Relaxed structures: TaRu3

One point defect at a time was put into TaRu3: Ru vacancy (site 3 of 3); Ta vacancy. The perfect cell has 32 atoms. Its lattice was held, and the atoms relaxed.

TaRu3 (C2/m), relaxed in r2SCAN:
{"group": "C2/m", "cell": {"a": 5.452, "b": 5.452, "c": 8.293, "beta": 109.19}, "sites": [["Ru", "4e", 0.25, 0.25, 0], ["Ru", "4h", 0, 0.2501, 0.5], ["Ru", "4i", 0.1283, 0.5, 0.2569], ["Ta", "4i", 0.1194, 0, 0.239]]}

TaRu3 (C2/m), relaxed in PBEsol:
{"group": "C2/m", "cell": {"a": 5.431, "b": 5.431, "c": 8.243, "beta": 109.24}, "sites": [["Ru", "4e", 0.25, 0.25, 0], ["Ru", "4h", 0, 0.2501, 0.5], ["Ru", "4i", 0.128, 0.5, 0.2563], ["Ta", "4i", 0.12, 0, 0.2401]]}

TaRu3 (C2/m), relaxed in r2SCAN+SOC:
{"group": "C2/m", "cell": {"a": 5.452, "b": 5.452, "c": 8.293, "beta": 109.19}, "sites": [["Ru", "4e", 0.25, 0.25, 0], ["Ru", "4h", 0, 0.2501, 0.5], ["Ru", "4i", 0.1283, 0.5, 0.2569], ["Ta", "4i", 0.1195, 0, 0.2392]]}

A neutral Ru vacancy (site 3 of 3) in TaRu3 (C2/m), 32-atom cell, relaxed in r2SCAN:
31
Lattice="-7.7101 0 0 0 7.7101 0 1.9275 1.9275 -7.832" pbc="T T T"
Ru 0.011 5.813 -7.82
Ru -1.897 7.721 -7.82
Ru 1.904 7.693 -7.81
Ru -0.017 9.614 -7.81
Ta -5.769 1.942 -5.971
Ta -1.938 5.772 -5.988
Ta -1.944 1.944 -5.867
Ru 0.006 3.851 -5.854
Ta -5.766 5.766 -5.867
Ru -3.859 7.716 -5.854
Ru -3.855 3.855 -5.838
Ru 0.004 7.714 -5.808
Ru -3.878 1.925 -3.904
Ru 0.023 1.921 -3.894
Ru -5.785 3.832 -3.904
Ru -1.924 3.858 -3.925
Ru -3.852 5.786 -3.925
Ru -0.005 5.79 -3.919
Ru -5.789 7.734 -3.894
Ru -1.92 7.705 -3.919
Ru -5.787 1.923 -1.981
Ru -1.926 1.925 -2.03
Ru -5.785 5.784 -2.03
Ta -3.823 3.887 -1.876
Ta -0.03 3.886 -1.905
Ta -3.824 7.68 -1.905
Ta -0.043 7.667 -1.865
Ru -3.852 1.921 -0.033
Ru -0.003 1.938 -0.03
Ru -5.789 3.858 -0.033
Ru -5.772 7.707 -0.03

A neutral Ru vacancy (site 3 of 3) in TaRu3 (C2/m), 32-atom cell, relaxed in PBEsol:
31
Lattice="-7.6808 0 0 0 7.6808 0 1.9202 1.9202 -7.7828" pbc="T T T"
Ru 0.008 5.786 -7.763
Ru -1.895 7.689 -7.763
Ru 1.901 7.669 -7.757
Ru -0.012 9.582 -7.757
Ta -5.746 1.935 -5.921
Ta -1.931 5.75 -5.933
Ta -1.936 1.935 -5.842
Ru -3.841 3.84 -5.801
Ru 0.006 3.836 -5.817
Ta -5.746 5.745 -5.842
Ru -3.845 7.687 -5.817
Ru 0.003 7.684 -5.775
Ru -3.859 1.918 -3.875
Ru 0.018 1.916 -3.867
Ru -5.763 3.822 -3.875
Ru -1.916 3.838 -3.904
Ru -3.843 5.764 -3.904
Ru 0.002 5.764 -3.899
Ru -5.764 7.699 -3.867
Ru -1.917 7.682 -3.899
Ru -5.764 1.917 -1.969
Ru -1.919 1.918 -2.008
Ru -5.762 5.762 -2.008
Ta -3.8 3.881 -1.874
Ta -0.038 3.88 -1.895
Ta -3.801 7.643 -1.895
Ta -0.049 7.631 -1.87
Ru -3.84 1.916 -0.034
Ru -0.001 1.928 -0.033
Ru -5.765 3.84 -0.034
Ru -5.753 7.68 -0.033

A neutral Ta vacancy in TaRu3 (C2/m), 32-atom cell, relaxed in r2SCAN:
31
Lattice="-7.7101 0 0 0 7.7101 0 1.9275 1.9275 -7.832" pbc="T T T"
Ru 0.011 1.931 -7.822
Ru -1.929 3.928 -7.777
Ru -3.782 5.781 -7.777
Ru -0.076 5.782 -7.765
Ru -1.928 7.634 -7.765
Ru -5.779 7.721 -7.822
Ta -1.929 1.931 -5.966
Ta -5.779 5.781 -5.966
Ta -5.78 1.93 -5.94
Ru -0.049 3.904 -5.853
Ru -3.806 7.661 -5.853
Ru -3.8 3.91 -5.83
Ru -0.052 7.658 -5.811
Ru -1.921 3.933 -3.973
Ru -3.777 5.789 -3.973
Ru -0.072 5.771 -3.955
Ru -1.939 7.638 -3.955
Ru -3.876 1.917 -3.936
Ru 0.019 1.937 -3.909
Ru -5.793 3.834 -3.936
Ru -5.773 7.729 -3.909
Ru -5.785 1.925 -2.008
Ru -1.922 1.92 -2.037
Ru -5.79 5.788 -2.037
Ru -1.928 5.782 -1.974
Ta -3.857 3.853 -1.94
Ta -0.001 7.709 -1.899
Ta 0.005 3.857 -1.816
Ta -3.853 7.715 -1.816
Ru -5.793 0 0
Ru 0 1.918 0

A neutral Ta vacancy in TaRu3 (C2/m), 32-atom cell, relaxed in PBEsol:
31
Lattice="-7.6808 0 0 0 7.6808 0 1.9202 1.9202 -7.7828" pbc="T T T"
Ru -3.85 1.919 -7.781
Ru 0.01 1.923 -7.773
Ru 1.919 3.831 -7.781
Ru -5.758 7.691 -7.773
Ru -1.921 3.91 -7.728
Ru -3.771 5.76 -7.728
Ru -0.071 5.759 -7.718
Ru -1.922 7.61 -7.718
Ta -5.759 1.922 -5.897
Ta -1.921 1.922 -5.92
Ta -5.758 5.759 -5.92
Ru -3.786 3.895 -5.799
Ru -0.048 3.888 -5.818
Ru -3.792 7.632 -5.818
Ru -0.051 7.629 -5.783
Ru -3.858 1.912 -3.909
Ru 0.017 1.93 -3.887
Ru -5.769 3.823 -3.909
Ru -1.915 3.91 -3.945
Ru -3.771 5.766 -3.945
Ru -0.065 5.75 -3.929
Ru -1.93 7.616 -3.929
Ru -5.751 7.697 -3.887
Ru -5.763 1.918 -1.99
Ru -1.916 1.913 -2.021
Ru -5.768 5.765 -2.021
Ru -1.92 5.761 -1.962
Ta -3.841 3.84 -1.927
Ta -0.001 7.68 -1.892
Ta 0.004 3.841 -1.818
Ta -3.84 7.685 -1.818

A neutral Ta vacancy in TaRu3 (C2/m), 32-atom cell, relaxed in r2SCAN+SOC:
31
Lattice="-7.7105 0 0 0 7.7105 0 1.9276 1.9276 -7.8321" pbc="T T T"
Ru 0.011 1.931 -7.822
Ru -1.929 3.927 -7.777
Ru -3.783 5.782 -7.777
Ru -0.074 5.782 -7.767
Ru -1.929 7.636 -7.767
Ru -5.78 7.722 -7.822
Ta -1.93 1.93 -5.965
Ta -5.78 5.781 -5.965
Ta -5.781 1.93 -5.938
Ru -0.049 3.904 -5.853
Ru -3.807 7.661 -5.853
Ru -3.8 3.91 -5.831
Ru -0.051 7.659 -5.814
Ru -1.921 3.932 -3.973
Ru -3.779 5.79 -3.973
Ru -0.072 5.772 -3.955
Ru -1.938 7.639 -3.955
Ru -3.875 1.916 -3.935
Ru 0.018 1.938 -3.909
Ru -5.794 3.835 -3.935
Ru -5.773 7.729 -3.909
Ru -5.786 1.925 -2.006
Ru -1.922 1.92 -2.038
Ru -5.79 5.788 -2.038
Ru -1.928 5.782 -1.975
Ta -3.857 3.853 -1.941
Ta -0.001 7.709 -1.901
Ta 0.004 3.857 -1.817
Ta -3.854 7.715 -1.817
Ru -5.793 -0.001 0.001
Ru -0.001 1.917 0.001
